Relaxed structures: Ti2IrNiCu2Al2

In Ti2IrNiCu2Al2, one Cu atom in 8 (site 1 of 2) was replaced by Zn or Cd. All runs used one cell of 32 atoms, in which the atoms and the lattice relaxed.

Ti2IrNiCu2Al2 (P-4m2), relaxed in PBEsol:
{"group": "P-4m2", "cell": {"a": 4.208, "c": 5.998}, "sites": [["Al", "2g", 0, 0.5, 0.7572], ["Cu", "1b", 0.5, 0.5, 0], ["Cu", "1d", 0, 0, 0.5], ["Ir", "1c", 0.5, 0.5, 0.5], ["Ni", "1a", 0, 0, 0], ["Ti", "2g", 0, 0.5, 0.2438]]}

Ti2IrNiCu2Al2 (P-4m2), relaxed in r2SCAN+rVV10:
{"group": "P-4m2", "cell": {"a": 4.214, "c": 6.0}, "sites": [["Al", "2g", 0, 0.5, 0.7568], ["Cu", "1b", 0.5, 0.5, 0], ["Cu", "1d", 0, 0, 0.5], ["Ir", "1c", 0.5, 0.5, 0.5], ["Ni", "1a", 0, 0, 0], ["Ti", "2g", 0, 0.5, 0.2437]]}

Zn substituting for Cu (site 1 of 2) in Ti2IrNiCu2Al2 (P-4m2), 1 in 8, relaxed in r2SCAN:
{"group": "I-4m2", "cell": {"a": 8.469, "c": 12.039}, "sites": [["Al", "8i", 0, 0.2498, 0.6212], ["Al", "8i", 0, 0.2522, 0.1234], ["Cu", "2b", 0, 0, 0.5], ["Cu", "4f", 0, 0.5, 0.0004], ["Cu", "8h", 0.2498, 0.2502, 0.25], ["Ir", "2c", 0, 0.5, 0.25], ["Ir", "2d", 0, 0.5, 0.75], ["Ir", "4e", 0, 0, 0.2508], ["Ni", "8g", 0.2481, 0.2481, 0], ["Ti", "8i", 0, 0.2499, 0.3784], ["Ti", "8i", 0, 0.252, 0.8769], ["Zn", "2a", 0, 0, 0]]}

Zn substituting for Cu (site 1 of 2) in Ti2IrNiCu2Al2 (P-4m2), 1 in 8, relaxed in PBEsol:
{"group": "I-4m2", "cell": {"a": 8.433, "c": 12.006}, "sites": [["Al", "8i", 0, 0.2498, 0.621], ["Al", "8i", 0, 0.2523, 0.1233], ["Cu", "2b", 0, 0, 0.5], ["Cu", "4f", 0, 0.5, 0.0004], ["Cu", "8h", 0.2498, 0.2502, 0.25], ["Ir", "2c", 0, 0.5, 0.25], ["Ir", "2d", 0, 0.5, 0.75], ["Ir", "4e", 0, 0, 0.2507], ["Ni", "8g", 0.2482, 0.2482, 0], ["Ti", "8i", 0, 0.2499, 0.3784], ["Ti", "8i", 0, 0.252, 0.877], ["Zn", "2a", 0, 0, 0]]}

Zn substituting for Cu (site 1 of 2) in Ti2IrNiCu2Al2 (P-4m2), 1 in 8, relaxed in r2SCAN+rVV10:
{"group": "I-4m2", "cell": {"a": 8.443, "c": 12.016}, "sites": [["Al", "8i", 0, 0.2498, 0.6211], ["Al", "8i", 0, 0.2521, 0.1234], ["Cu", "2b", 0, 0, 0.5], ["Cu", "4f", 0, 0.5, 0.0005], ["Cu", "8h", 0.2498, 0.2502, 0.25], ["Ir", "2c", 0, 0.5, 0.25], ["Ir", "2d", 0, 0.5, 0.75], ["Ir", "4e", 0, 0, 0.2508], ["Ni", "8g", 0.2481, 0.2481, 0], ["Ti", "8i", 0, 0.2499, 0.3785], ["Ti", "8i", 0, 0.252, 0.877], ["Zn", "2a", 0, 0, 0]]}

Cd substituting for Cu (site 1 of 2) in Ti2IrNiCu2Al2 (P-4m2), 1 in 8, relaxed in r2SCAN:
{"group": "I-4m2", "cell": {"a": 8.502, "c": 12.135}, "sites": [["Al", "8i", 0, 0.2483, 0.6209], ["Al", "8i", 0, 0.2576, 0.1258], ["Cd", "2a", 0, 0, 0], ["Cu", "2b", 0, 0, 0.5], ["Cu", "4f", 0, 0.5, 0.0016], ["Cu", "8h", 0.2481, 0.2519, 0.25], ["Ir", "2c", 0, 0.5, 0.25], ["Ir", "2d", 0, 0.5, 0.75], ["Ir", "4e", 0, 0, 0.25], ["Ni", "8g", 0.2497, 0.2497, 0.5], ["Ti", "8i", 0, 0.2486, 0.3785], ["Ti", "8i", 0, 0.2578, 0.8736]]}

Cd substituting for Cu (site 1 of 2) in Ti2IrNiCu2Al2 (P-4m2), 1 in 8, relaxed in PBEsol:
{"group": "I-4m2", "cell": {"a": 8.464, "c": 12.103}, "sites": [["Al", "8i", 0, 0.2484, 0.6207], ["Al", "8i", 0, 0.2574, 0.1255], ["Cd", "2a", 0, 0, 0], ["Cu", "2b", 0, 0, 0.5], ["Cu", "4f", 0, 0.5, 0.0016], ["Cu", "8h", 0.2482, 0.2518, 0.25], ["Ir", "2c", 0, 0.5, 0.25], ["Ir", "2d", 0, 0.5, 0.75], ["Ir", "4e", 0, 0, 0.25], ["Ni", "8g", 0.2499, 0.2499, 0.5], ["Ti", "8i", 0, 0.2486, 0.3785], ["Ti", "8i", 0, 0.2577, 0.8737]]}

Cd substituting for Cu (site 1 of 2) in Ti2IrNiCu2Al2 (P-4m2), 1 in 8, relaxed in r2SCAN+rVV10:
{"group": "I-4m2", "cell": {"a": 8.476, "c": 12.11}, "sites": [["Al", "8i", 0, 0.2483, 0.6209], ["Al", "8i", 0, 0.2575, 0.1257], ["Cd", "2a", 0, 0, 0], ["Cu", "2b", 0, 0, 0.5], ["Cu", "4f", 0, 0.5, 0.0015], ["Cu", "8h", 0.2482, 0.2518, 0.25], ["Ir", "2c", 0, 0.5, 0.25], ["Ir", "2d", 0, 0.5, 0.75], ["Ir", "4e", 0, 0, 0.25], ["Ni", "8g", 0.2498, 0.2498, 0.5], ["Ti", "8i", 0, 0.2486, 0.3786], ["Ti", "8i", 0, 0.2577, 0.8738]]}
